Relaxed structures from a DFT study of Bi on In's site in InP (F-43m); neutral

They can include metastable forms, forms that only their symmetry keeps from distorting, and reference structures, such as a clean host or a free molecule. Many lattices were held, and may come from another functional.

A supercell with the defect (1 Bi, 31 In and 32 P atoms), relaxed in r2SCAN:
64
Lattice="0 11.8937 0 -11.8937 0 0 0 0 11.8937" pbc="T T T"
In -3.006 3.005 0.003
In -5.947 5.944 0.001
In 0 5.945 0
In -8.888 8.886 0.003
In -5.947 11.891 0.001
Bi 0 11.892 0
P -4.462 1.486 1.488
P -7.418 4.474 1.495
P -1.488 4.461 1.488
P -10.406 7.43 1.488
P -4.477 7.415 1.495
P -7.432 10.404 1.488
P -10.304 1.589 1.59
P -1.59 10.302 1.591
In -3.006 0 3.007
In -5.946 2.973 2.977
In -0.002 3.005 3.007
In -8.918 5.945 2.976
In -2.976 5.945 2.976
In -11.892 8.886 3.007
In -5.948 8.916 2.976
In -8.888 11.89 3.006
P -7.417 1.491 4.477
P -1.488 1.486 4.462
P -10.399 4.474 4.477
P -4.46 4.458 4.461
P -7.433 7.431 4.461
P -1.494 7.415 4.477
P -10.406 10.405 4.462
P -4.476 10.397 4.477
In -8.918 2.973 5.948
In -2.976 2.973 5.947
In -5.947 5.944 5.947
In 0 5.944 5.947
In -8.919 8.916 5.947
In -2.976 8.916 5.948
In -5.947 11.89 5.948
In 0 11.891 5.947
P -10.406 1.485 7.432
P -4.477 1.492 7.418
P -7.433 4.458 7.434
P -1.495 4.474 7.418
P -10.4 7.415 7.418
P -4.461 7.431 7.434
P -7.418 10.397 7.418
P -1.488 10.404 7.432
In -8.888 0 8.888
In -11.891 3.005 8.888
In -5.948 2.973 8.918
In -8.917 5.944 8.918
In -2.976 5.945 8.919
In -5.946 8.916 8.919
In -0.002 8.886 8.888
In -3.006 11.89 8.888
P -1.59 1.589 10.304
P -10.304 10.301 10.304
P -7.432 1.485 10.407
P -10.406 4.461 10.406
P -4.477 4.474 10.4
P -7.417 7.415 10.4
P -1.488 7.43 10.407
P -4.462 10.404 10.406
In -8.888 3.005 11.892
In -3.006 8.886 11.892

A supercell with the defect (1 Bi, 107 In and 108 P atoms), relaxed in r2SCAN:
216
Lattice="0 17.8406 0 -17.8406 0 0 0 0 17.8406" pbc="T T T"
In -11.891 0 0
In -5.95 0 0
Bi 0 0 0
In -14.828 3.013 0
In -8.92 2.976 0
In -3.013 3.013 0
In -5.964 5.964 0.002
In 0 5.95 0
In -14.865 8.92 0
In -8.92 8.92 0
In -2.976 8.92 0
In -11.876 11.876 0.002
In 0 11.891 0
In -14.828 14.828 0
In -3.013 14.828 0
In -8.92 14.865 0
P -10.406 1.487 1.487
P -4.463 1.488 1.488
P -13.352 4.488 1.493
P -7.436 4.463 1.489
P -1.488 4.463 1.488
P -16.353 7.435 1.487
P -10.399 7.441 1.492
P -4.463 7.436 1.489
P -13.378 10.404 1.489
P -7.441 10.399 1.492
P -1.487 10.406 1.487
P -16.353 13.377 1.488
P -10.404 13.378 1.489
P -4.488 13.352 1.493
P -13.377 16.353 1.488
P -7.435 16.353 1.487
P -16.246 1.595 1.595
P -1.595 16.246 1.595
In -14.828 0 3.013
In -8.92 0 2.976
In -3.013 0 3.013
In -11.888 2.977 2.977
In -5.951 2.975 2.975
In 0 3.013 3.013
In -8.92 5.948 2.978
In -14.864 5.953 2.977
In -2.975 5.951 2.975
In -11.892 8.921 2.978
In -5.948 8.92 2.978
In 0 8.92 2.976
In -14.865 11.89 2.975
In -8.921 11.892 2.978
In -2.976 11.888 2.977
In 0 14.828 3.013
In -11.89 14.865 2.975
In -5.953 14.864 2.977
P -13.352 1.493 4.488
P -7.436 1.489 4.463
P -1.488 1.488 4.463
P -16.348 4.488 4.488
P -10.405 4.463 4.463
P -4.461 4.461 4.461
P -13.377 7.436 4.463
P -7.434 7.434 4.463
P -1.489 7.436 4.463
P -16.352 10.404 4.463
P -10.407 10.407 4.463
P -4.464 10.405 4.463
P -13.38 13.38 4.461
P -7.436 13.377 4.463
P -1.493 13.352 4.488
P -4.488 16.348 4.488
P -16.353 16.353 4.463
P -10.404 16.352 4.463
In -8.92 2.978 5.949
In -11.892 5.949 5.949
In -5.947 5.947 5.947
In -14.863 8.921 5.949
In -8.92 8.92 5.949
In -2.978 8.92 5.949
In -11.893 11.893 5.947
In -5.949 11.892 5.949
In -8.921 14.863 5.949
In -5.964 0.002 5.964
In 0 0 5.95
In -14.864 2.977 5.953
In -2.975 2.975 5.951
In -0.002 5.964 5.964
In -17.838 11.876 5.964
In -14.865 14.865 5.951
In -2.976 14.864 5.953
In -11.876 17.838 5.964
P -16.353 1.487 7.435
P -10.399 1.492 7.441
P -4.463 1.489 7.436
P -13.377 4.463 7.436
P -7.434 4.463 7.434
P -1.489 4.463 7.436
P -16.348 7.441 7.441
P -10.406 7.434 7.434
P -4.463 7.434 7.434
P -13.378 10.407 7.434
P -7.434 10.406 7.434
P -1.492 10.399 7.441
P -16.352 13.378 7.436
P -10.407 13.377 7.434
P -4.464 13.377 7.436
P -7.441 16.348 7.441
P -13.378 16.352 7.436
P -1.487 16.353 7.435
In -14.865 0 8.92
In -8.92 0 8.92
In -2.976 0 8.92
In -11.892 2.978 8.921
In -5.948 2.978 8.92
In 0 2.976 8.92
In -14.863 5.948 8.921
In -8.92 5.948 8.92
In -2.978 5.948 8.92
In -11.892 8.92 8.92
In -5.948 8.92 8.92
In 0 8.92 8.92
In -14.863 11.892 8.92
In -8.92 11.892 8.92
In -2.978 11.892 8.921
In -11.892 14.863 8.92
In -5.948 14.863 8.921
In 0 14.865 8.92
P -13.378 1.489 10.404
P -7.441 1.492 10.399
P -1.487 1.487 10.406
P -16.352 4.463 10.404
P -10.407 4.463 10.407
P -4.464 4.463 10.405
P -13.378 7.434 10.407
P -7.434 7.434 10.406
P -1.492 7.441 10.399
P -16.348 10.399 10.399
P -10.406 10.406 10.406
P -4.463 10.407 10.407
P -13.377 13.377 10.405
P -7.434 13.377 10.407
P -1.489 13.378 10.404
P -10.399 16.348 10.399
P -16.353 16.353 10.406
P -4.463 16.352 10.404
In -11.876 0.002 11.876
In 0 0 11.891
In -14.865 2.975 11.89
In -8.921 2.978 11.892
In -2.976 2.977 11.888
In -11.893 5.947 11.893
In -5.949 5.949 11.892
In -17.838 5.964 11.876
In -14.863 8.92 11.892
In -8.92 8.92 11.892
In -2.978 8.921 11.892
In -11.892 11.892 11.892
In -5.947 11.893 11.893
In -0.002 11.876 11.876
In -14.864 14.864 11.888
In -8.92 14.863 11.892
In -2.975 14.865 11.89
In -5.964 17.838 11.876
P -16.353 1.488 13.377
P -10.404 1.489 13.378
P -4.488 1.493 13.352
P -13.38 4.461 13.38
P -7.436 4.463 13.377
P -1.493 4.488 13.352
P -16.352 7.436 13.378
P -10.407 7.434 13.377
P -4.464 7.436 13.377
P -13.377 10.405 13.377
P -7.434 10.407 13.377
P -1.489 10.404 13.378
P -16.348 13.352 13.352
P -10.405 13.377 13.377
P -4.461 13.38 13.38
P -13.352 16.348 13.352
P -7.436 16.352 13.378
P -1.488 16.353 13.377
In -14.828 0 14.828
In -3.013 0 14.828
In 0 3.013 14.828
In 0 14.828 14.828
In -8.92 0 14.865
In -11.89 2.975 14.865
In -5.953 2.977 14.864
In -8.921 5.948 14.863
In -14.865 5.951 14.865
In -2.976 5.953 14.864
In -11.892 8.92 14.863
In -5.948 8.921 14.863
In 0 8.92 14.865
In -14.864 11.888 14.864
In -8.92 11.892 14.863
In -2.975 11.89 14.865
In -11.888 14.864 14.864
In -5.951 14.865 14.865
P -1.595 1.595 16.246
P -16.246 16.246 16.246
P -4.488 4.488 16.348
P -7.441 7.441 16.348
P -10.399 10.399 16.348
P -13.352 13.352 16.348
P -13.377 1.488 16.353
P -7.435 1.487 16.353
P -16.353 4.463 16.353
P -10.404 4.463 16.352
P -13.378 7.436 16.352
P -1.487 7.435 16.353
P -16.353 10.406 16.353
P -4.463 10.404 16.352
P -7.436 13.378 16.352
P -1.488 13.377 16.353
P -10.406 16.353 16.353
P -4.463 16.353 16.353
In -11.876 5.964 17.838
In -5.964 11.876 17.838

A supercell with the defect (1 Bi, 31 In and 32 P atoms), relaxed in HSE06 with r2SCAN's correction to the forces for the k-mesh:
64
Lattice="0 11.8446 0 -11.8446 0 0 0 0 11.8446" pbc="T T T"
In -5.925 -0.001 0.001
In -8.852 2.994 -0.001
In -2.997 2.994 0.003
In -5.923 5.922 0.002
In -0.001 5.921 0.001
In -8.851 8.848 0.003
P -4.444 1.482 1.481
P -1.481 4.445 1.481
P -7.386 4.459 1.487
P -10.362 7.402 1.481
P -4.456 7.39 1.486
P -7.402 10.364 1.481
P -10.26 1.586 1.586
P -1.578 10.267 1.579
In -2.994 0.003 2.994
In -5.923 2.962 2.965
In -0.003 2.995 2.997
In -8.882 5.922 2.964
In -2.964 5.922 2.964
In -11.842 8.852 2.994
In -5.924 8.881 2.964
In -8.852 11.843 2.996
P -1.48 1.483 4.444
P -4.441 4.443 4.441
P -7.401 7.404 4.441
P -10.362 10.365 4.444
P -7.385 1.489 4.458
P -10.355 4.459 4.458
P -1.486 7.39 4.455
P -4.455 10.358 4.455
In -0.001 -0.001 5.925
In -8.882 2.962 5.924
In -2.964 2.963 5.923
In -5.923 5.921 5.923
In -0.002 5.922 5.923
In -8.882 8.88 5.922
In -2.964 8.881 5.923
In -5.923 11.842 5.923
P -10.363 1.483 7.401
P -4.458 1.489 7.385
P -7.402 4.443 7.401
P -1.487 4.459 7.386
P -10.355 7.387 7.385
P -4.441 7.404 7.401
P -7.386 10.357 7.386
P -1.481 10.364 7.401
In -8.852 0 8.852
In -5.924 2.962 8.882
In 0 2.994 8.853
In -8.881 5.921 8.882
In -2.965 5.922 8.882
In -0.003 8.848 8.851
In -5.922 8.88 8.882
In -2.997 11.842 8.851
P -1.587 1.586 10.26
P -10.26 10.258 10.259
P -7.401 1.482 10.363
P -10.362 4.445 10.362
P -4.458 4.459 10.355
P -7.385 7.387 10.355
P -1.481 7.402 10.362
P -4.444 10.365 10.362
Bi -11.843 0.002 11.842
In -2.994 8.852 11.842

A supercell with the defect (1 Bi, 31 In and 32 P atoms), relaxed in PBEsol with r2SCAN's correction to the forces for the k-mesh:
64
Lattice="0 11.8636 0 -11.8636 0 0 0 0 11.8636" pbc="T T T"
In -5.932 0 0
In -8.869 2.995 0
In -3 3 0.005
In -5.932 5.932 0
In 0 5.931 0
In -8.865 8.863 0.005
P -4.451 1.486 1.483
P -7.399 4.465 1.489
P -1.483 4.454 1.483
P -10.378 7.413 1.483
P -4.461 7.403 1.488
P -7.412 10.382 1.482
P -10.283 1.582 1.587
P -1.577 10.288 1.576
In -2.997 0.006 2.997
In -5.933 2.967 2.969
In -0.005 3 3
In -8.896 5.931 2.969
In -2.969 5.932 2.969
In -11.859 8.867 2.997
In -5.932 8.896 2.967
In -8.865 11.859 3
P -4.448 4.45 4.448
P -7.413 7.416 4.447
P -7.399 1.492 4.464
P -1.482 1.486 4.451
P -10.371 4.465 4.465
P -1.488 7.403 4.461
P -10.378 10.381 4.451
P -4.461 10.375 4.461
In -5.932 0 5.932
In 0 0 5.932
In -8.897 2.966 5.935
In -2.969 2.967 5.933
In -5.932 5.931 5.932
In 0 5.932 5.932
In -8.896 8.895 5.933
In -2.968 8.896 5.932
P -10.38 1.484 7.414
P -4.465 1.492 7.399
P -7.414 4.45 7.414
P -1.489 4.465 7.398
P -10.372 7.399 7.399
P -4.447 7.416 7.413
P -7.399 10.375 7.398
P -1.482 10.382 7.411
In -8.87 -0.001 8.87
In -5.935 2.966 8.897
In 0 2.995 8.869
In -8.897 5.929 8.897
In -2.969 5.93 8.896
In -5.933 8.895 8.896
In -0.005 8.863 8.865
In -3.001 11.859 8.865
P -1.588 1.582 10.283
P -10.283 10.276 10.283
P -7.414 1.484 10.38
P -10.379 4.45 10.379
P -4.465 4.465 10.372
P -7.399 7.399 10.371
P -1.483 7.413 10.378
P -4.451 10.381 10.378
Bi -11.86 0.004 11.86
In -2.997 8.867 11.859
